Ti2NbMo3N6 (R3)

The starting structure is that of MoN (P6_3/mmc), with 1/6 of the Mo replaced by Nb and 1/3 of the Mo replaced by Ti in one ordered arrangement.

How was it computed?
r2SCAN: meta-GGA DFT (our DFT code), gave the structure
PBEsol: plane-wave DFT (our DFT code), relaxed for itself

Computing times, on virtual CPUs of a shared AMD EPYC server
Method | k-points | One run
r2SCAN (our DFT code) | 8×8×8 | 2 min on 1 CPU
PBEsol (our DFT code) | 8×8×8 | 52 s on 1 CPU
MS-PBEl (VASP) | 8×8×8 | not given
r2SCAN+SOC (our DFT code) | 8×8×8 | 2.8 min on 2 CPUs
HSE06 (our DFT code) | 8×8×8 | 1.8 min on 8 CPUs
One run is the wall time to compute the 12-atom cell from scratch, at fixed geometry with those k-points, plus any analysis of its bands, orbitals and charges, which differs between methods.

The resistivity is only the part that phonons cause in a perfect, ordered crystal, by the Boltzmann equation with harmonic phonons and no thermal expansion. In tests, half of 74 compounds measured 1.1 to 2 times r2SCAN's value, or 1.2 to 2.1 times PBEsol's, in part from their defects. A quarter measured more, carbides often several times as much, and a few about a third less than was computed. The mean over directions is the inverse of the mean conductivity, and is near a polycrystal's value.

Where are the atoms?
The crystal is trigonal (R3). Its primitive cell in extended XYZ format, in Å:
12
Lattice="-4.9596 0 0 2.4798 -4.2951 0 2.4798 1.4317 5.6256" pbc="T T T"
N 3.29 -2.868 4.209
N -0.874 -1.429 1.413
N -1.641 -0.012 4.209
N 1.679 -2.824 1.413
N 0.831 -1.415 4.209
N -3.285 -0.043 1.413
Ti -2.48 -1.432 0.02
Ti -2.48 -1.432 2.807
Nb 0 0 0.004
Mo 0 -2.863 2.801
Mo 0 0 2.834
Mo 2.48 -1.432 5.609

What is known of its stability?
At 0 K, r2SCAN finds no imaginary vibration in a supercell of 96 atoms.

What does the calculation predict?
Formation energy (eV/atom): r2SCAN gives −1.033, PBEsol gives −1.096
Volume per atom (Å³): r2SCAN gives 9.99, PBEsol gives 9.79
Resistivity from phonons at 300 K (mean over directions), in μΩ cm: r2SCAN gives 46.7, PBEsol gives 26.4
Bulk modulus (GPa): PBEsol gives 342

It has no band gap in r2SCAN, and the states at the Fermi level are mainly Mo d and Ti d. It has none in HSE06 either.